Computed properties of Na2OsBr6 (Fm-3m)

Na2OsBr6 was modelled from K2OsBr6 (Fm-3m) by replacing K by Na.

Our DFT code relaxed the cell in PBEsol, with our DFT code's soft PAW datasets, plane waves to 420 eV, Gaussian smearing of 0.1 eV. A copy was also relaxed with the machine-learned potential MACE-MPA-0, r2SCAN (our DFT code) and LDA (VASP).

Computing times, on virtual CPUs of a shared Intel Xeon (Granite Rapids) server
Method | k-points | One run
PBEsol (our DFT code) | 5×5×5 | 38 s on 1 CPU
LDA (VASP) | 5×5×5 | not given
r2SCAN (our DFT code) | 5×5×5 | 2.1 min on 1 CPU
HSEsol (our DFT code) | 3×3×3 | 2 min on 2 CPUs
MACE-MPA-0 | n/a | under 1 s on 1 CPU
One run is the wall time to compute the 9-atom cell from scratch, at fixed geometry with those k-points, plus any analysis of its bands, orbitals and charges, which differs between methods.

A machine-learned potential finds that this structure, once disturbed, distorts and gains at least 77 meV per atom. The density of states is a broadened average over interpolated bands, and can be 20% or more from the value at the Fermi level itself. The formation energy's elemental references include the Br2 molecule. Bulk Na2OsBr6 was computed with parallel spins. At its relaxed geometry under PBEsol, the lower of two antiparallel starts ends within 15 meV per magnetic atom, so the true order is left open.

The crystal is cubic, Fm-3m (No. 225), with a = 10.039 Å. Its sites are Na 8c (1/4, 1/4, 1/4); Br 24e (0, 0, 0.2454); Os 4a (0, 0, 0).

At 0 K, PBEsol finds it unstable, with imaginary vibration at the zone centre (down to 59i cm⁻¹).

Property | Method and value
Formation energy (eV/atom) | PBEsol gives −0.833, MACE-MPA-0 gives −0.868
Spin moment per atom (μB) | PBEsol gives 0.22, r2SCAN gives 0.22, LDA gives 0.12
Volume per atom (Å³) | PBEsol gives 28.10, MACE-MPA-0 gives 31.64, r2SCAN gives 29.38
Density of states at E_F (states/eV per atom) | PBEsol gives 0.48, r2SCAN gives 0.51, LDA gives 0.70
Highest phonon at Γ (cm⁻¹) | PBEsol gives 232, MACE-MPA-0 gives 208

It has no band gap in PBEsol, and the states at the Fermi level are mainly Os d and Br p.